Relaxed structures: AgGaS2

A uniaxial stress strained AgGaS2 along [110]. Positive strain is tensile. The atoms and the rest of the lattice relaxed, so that the only stress is the imposed one.

AgGaS2 (I-42d), relaxed in AM05 (VASP):
{"group": "I-42d", "cell": {"a": 5.664, "c": 10.525}, "sites": [["Ag", "4a", 0, 0, 0], ["Ga", "4b", 0, 0, 0.5], ["S", "8d", 0.2172, 0.25, 0.625]]}

AgGaS2 (I-42d), -1.2% uniaxial strain along [110], relaxed in HSE06 (our DFT code):
{"group": "Fdd2", "cell": {"a": 8.062, "b": 8.157, "c": 10.554}, "sites": [["Ag", "8a", 0, 0, 0.3646], ["Ga", "8a", 0, 0, 0.8655], ["S", "16b", 0.0198, 0.2704, 0.2414]]}

AgGaS2 (I-42d), -1.2% uniaxial strain along [110], relaxed in PBEsol (our DFT code):
{"group": "Fdd2", "cell": {"a": 7.897, "b": 7.99, "c": 10.592}, "sites": [["Ag", "8a", 0, 0, 0.3645], ["Ga", "8a", 0, 0, 0.8655], ["S", "16b", 0.0154, 0.266, 0.2414]]}

AgGaS2 (I-42d), -1.2% uniaxial strain along [110], relaxed in r2SCAN (our DFT code):
{"group": "Fdd2", "cell": {"a": 8.043, "b": 8.137, "c": 10.487}, "sites": [["Ag", "8a", 0, 0, 0.3643], ["Ga", "8a", 0, 0, 0.8657], ["S", "16b", 0.019, 0.2698, 0.2414]]}

AgGaS2 (I-42d), +1.2% uniaxial strain along [110], relaxed in HSE06 (our DFT code):
{"group": "Fdd2", "cell": {"a": 8.163, "b": 8.258, "c": 10.371}, "sites": [["Ag", "8a", 0, 0, 0.8834], ["Ga", "8a", 0, 0, 0.384], ["S", "16b", 0.0203, 0.2709, 0.7599]]}

AgGaS2 (I-42d), +1.2% uniaxial strain along [110], relaxed in PBEsol (our DFT code):
{"group": "Fdd2", "cell": {"a": 7.996, "b": 8.089, "c": 10.401}, "sites": [["Ag", "8a", 0, 0, 0.1157], ["Ga", "8a", 0, 0, 0.6164], ["S", "16b", 0.0158, 0.2663, 0.9924]]}

AgGaS2 (I-42d), +1.2% uniaxial strain along [110], relaxed in r2SCAN (our DFT code):
{"group": "Fdd2", "cell": {"a": 8.143, "b": 8.238, "c": 10.294}, "sites": [["Ag", "8a", 0, 0, 0.8832], ["Ga", "8a", 0, 0, 0.384], ["S", "16b", 0.0196, 0.2702, 0.7599]]}

AgGaS2 (I-42d), +2.4% uniaxial strain along [110], relaxed in HSE06 (our DFT code):
{"group": "Fdd2", "cell": {"a": 8.167, "b": 8.356, "c": 10.278}, "sites": [["Ag", "8a", 0, 0, 0.1153], ["Ga", "8a", 0, 0, 0.616], ["S", "16b", 0.0204, 0.2715, 0.9928]]}

AgGaS2 (I-42d), +2.4% uniaxial strain along [110], relaxed in PBEsol (our DFT code):
{"group": "Fdd2", "cell": {"a": 8.001, "b": 8.184, "c": 10.303}, "sites": [["Ag", "8a", 0, 0, 0.1149], ["Ga", "8a", 0, 0, 0.616], ["S", "16b", 0.0159, 0.2667, 0.993]]}

AgGaS2 (I-42d), +2.4% uniaxial strain along [110], relaxed in r2SCAN (our DFT code):
{"group": "Fdd2", "cell": {"a": 8.148, "b": 8.336, "c": 10.195}, "sites": [["Ag", "8a", 0, 0, 0.115], ["Ga", "8a", 0, 0, 0.6161], ["S", "16b", 0.0195, 0.2707, 0.9929]]}

AgGaS2 (I-42d), +2.4% uniaxial strain along [110], relaxed in AM05 (VASP):
{"group": "Fdd2", "cell": {"a": 8.017, "b": 8.202, "c": 10.34}, "sites": [["Ag", "8a", 0, 0, 0.1152], ["Ga", "8a", 0, 0, 0.616], ["S", "16b", 0.0164, 0.2673, 0.9929]]}

AgGaS2 (I-42d), +2.4% uniaxial strain along [110], other dimensions held, relaxed in HSE06 (our DFT code):
{"group": "Fdd2", "cell": {"a": 8.16, "b": 8.356, "c": 10.463}, "sites": [["Ag", "8a", 0, 0, 0.8829], ["Ga", "8a", 0, 0, 0.3836], ["S", "16b", 0.0207, 0.2719, 0.7603]]}

AgGaS2 (I-42d), +2.4% uniaxial strain along [110], other dimensions held, relaxed in PBEsol (our DFT code):
{"group": "Fdd2", "cell": {"a": 7.993, "b": 8.184, "c": 10.497}, "sites": [["Ag", "8a", 0, 0, 0.115], ["Ga", "8a", 0, 0, 0.616], ["S", "16b", 0.016, 0.2669, 0.9929]]}

AgGaS2 (I-42d), +2.4% uniaxial strain along [110], other dimensions held, relaxed in r2SCAN (our DFT code):
{"group": "Fdd2", "cell": {"a": 8.14, "b": 8.336, "c": 10.391}, "sites": [["Ag", "8a", 0, 0, 0.8826], ["Ga", "8a", 0, 0, 0.3836], ["S", "16b", 0.0199, 0.2711, 0.7604]]}
